Relaxed structures: LaSc2Ga2

In LaSc2Ga2, one Sc atom in 10 was replaced by Zr, Nb or Ta. All runs used one cell of 25 atoms, in which the atoms and the lattice relaxed.

LaSc2Ga2 (I4/mmm), relaxed in HSE06:
{"group": "I4/mmm", "cell": {"a": 4.443, "c": 12.335}, "sites": [["Ga", "4e", 0, 0, 0.3978], ["La", "2a", 0, 0, 0], ["Sc", "4d", 0, 0.5, 0.25]]}

Zr substituting for Sc in LaSc2Ga2 (I4/mmm), 1 in 10, relaxed in r2SCAN:
{"group": "I-4", "cell": {"a": 9.913, "c": 12.304}, "sites": [["Ga", "4f", 0, 0.5, 0.1476], ["Ga", "8g", 0.0983, 0.1975, 0.8518], ["Ga", "8g", 0.0997, 0.2001, 0.6467], ["La", "2d", 0, 0.5, 0.75], ["La", "8g", 0.0997, 0.1995, 0.2489], ["Sc", "2b", 0, 0, 0.5], ["Sc", "8g", 0.0993, 0.701, 0.0005], ["Sc", "8g", 0.1001, 0.6997, 0.4993], ["Zr", "2a", 0, 0, 0]]}

Zr substituting for Sc in LaSc2Ga2 (I4/mmm), 1 in 10, relaxed in PBEsol:
{"group": "I-4", "cell": {"a": 9.768, "c": 12.207}, "sites": [["Ga", "4f", 0, 0.5, 0.1478], ["Ga", "8g", 0.0984, 0.198, 0.8512], ["Ga", "8g", 0.1003, 0.2, 0.6468], ["La", "2d", 0, 0.5, 0.75], ["La", "8g", 0.0998, 0.1996, 0.2493], ["Sc", "2b", 0, 0, 0.5], ["Sc", "8g", 0.0992, 0.7025, 0.001], ["Sc", "8g", 0.0996, 0.6992, 0.5003], ["Zr", "2a", 0, 0, 0]]}

Zr substituting for Sc in LaSc2Ga2 (I4/mmm), 1 in 10, relaxed in HSE06:
{"group": "I-4", "cell": {"a": 9.93, "c": 12.338}, "sites": [["Ga", "4f", 0, 0.5, 0.1476], ["Ga", "8g", 0.0976, 0.1966, 0.8519], ["Ga", "8g", 0.099, 0.2003, 0.6468], ["La", "2d", 0, 0.5, 0.75], ["La", "8g", 0.0996, 0.1995, 0.2483], ["Sc", "2b", 0, 0, 0.5], ["Sc", "8g", 0.0989, 0.7002, 0.0001], ["Sc", "8g", 0.1006, 0.7001, 0.4986], ["Zr", "2a", 0, 0, 0]]}

Nb substituting for Sc in LaSc2Ga2 (I4/mmm), 1 in 10, relaxed in r2SCAN:
{"group": "I-4", "cell": {"a": 9.845, "c": 12.317}, "sites": [["Ga", "4f", 0, 0.5, 0.1468], ["Ga", "8g", 0.0957, 0.1951, 0.8504], ["Ga", "8g", 0.1023, 0.1995, 0.6456], ["La", "2d", 0, 0.5, 0.75], ["La", "8g", 0.1001, 0.2003, 0.2489], ["Nb", "2a", 0, 0, 0], ["Sc", "2b", 0, 0, 0.5], ["Sc", "8g", 0.0966, 0.7133, 0.0013], ["Sc", "8g", 0.0975, 0.6967, 0.5017]]}

Nb substituting for Sc in LaSc2Ga2 (I4/mmm), 1 in 10, relaxed in PBEsol:
{"group": "I-4", "cell": {"a": 9.707, "c": 12.207}, "sites": [["Ga", "4f", 0, 0.5, 0.147], ["Ga", "8g", 0.095, 0.1942, 0.8502], ["Ga", "8g", 0.1031, 0.1997, 0.6458], ["La", "2d", 0, 0.5, 0.75], ["La", "8g", 0.1004, 0.2005, 0.2497], ["Nb", "2a", 0, 0, 0], ["Sc", "2b", 0, 0, 0.5], ["Sc", "8g", 0.097, 0.7128, 0.0019], ["Sc", "8g", 0.0974, 0.6965, 0.5028]]}

Nb substituting for Sc in LaSc2Ga2 (I4/mmm), 1 in 10, relaxed in HSE06:
{"group": "I-4", "cell": {"a": 9.852, "c": 12.368}, "sites": [["Ga", "4f", 0, 0.5, 0.1469], ["Ga", "8g", 0.0959, 0.1964, 0.8499], ["Ga", "8g", 0.1021, 0.1989, 0.6454], ["La", "2d", 0, 0.5, 0.75], ["La", "8g", 0.0999, 0.2005, 0.2478], ["Nb", "2a", 0, 0, 0], ["Sc", "2b", 0, 0, 0.5], ["Sc", "8g", 0.0957, 0.7159, 0.0014], ["Sc", "8g", 0.0977, 0.6962, 0.5015]]}

Ta substituting for Sc in LaSc2Ga2 (I4/mmm), 1 in 10, relaxed in r2SCAN:
{"group": "I-4", "cell": {"a": 9.855, "c": 12.276}, "sites": [["Ga", "4f", 0, 0.5, 0.1468], ["Ga", "8g", 0.0951, 0.1934, 0.8521], ["Ga", "8g", 0.1017, 0.1993, 0.6462], ["La", "2d", 0, 0.5, 0.75], ["La", "8g", 0.1002, 0.2001, 0.2485], ["Sc", "2b", 0, 0, 0.5], ["Sc", "8g", 0.0974, 0.7106, 0.0012], ["Sc", "8g", 0.0978, 0.6975, 0.5014], ["Ta", "2a", 0, 0, 0]]}

Ta substituting for Sc in LaSc2Ga2 (I4/mmm), 1 in 10, relaxed in PBEsol:
{"group": "I-4", "cell": {"a": 9.716, "c": 12.175}, "sites": [["Ga", "4f", 0, 0.5, 0.1471], ["Ga", "8g", 0.0949, 0.1932, 0.8514], ["Ga", "8g", 0.1025, 0.1994, 0.6463], ["La", "2d", 0, 0.5, 0.75], ["La", "8g", 0.1005, 0.2002, 0.2491], ["Sc", "2b", 0, 0, 0.5], ["Sc", "8g", 0.0975, 0.7105, 0.0016], ["Sc", "8g", 0.0978, 0.6972, 0.5025], ["Ta", "2a", 0, 0, 0]]}

Ta substituting for Sc in LaSc2Ga2 (I4/mmm), 1 in 10, relaxed in HSE06:
{"group": "I-4", "cell": {"a": 9.867, "c": 12.325}, "sites": [["Ga", "4f", 0, 0.5, 0.1469], ["Ga", "8g", 0.0952, 0.1943, 0.8517], ["Ga", "8g", 0.1016, 0.199, 0.6462], ["La", "2d", 0, 0.5, 0.75], ["La", "8g", 0.0999, 0.2002, 0.2477], ["Sc", "2b", 0, 0, 0.5], ["Sc", "8g", 0.0968, 0.7122, 0.0013], ["Sc", "8g", 0.098, 0.6973, 0.5011], ["Ta", "2a", 0, 0, 0]]}
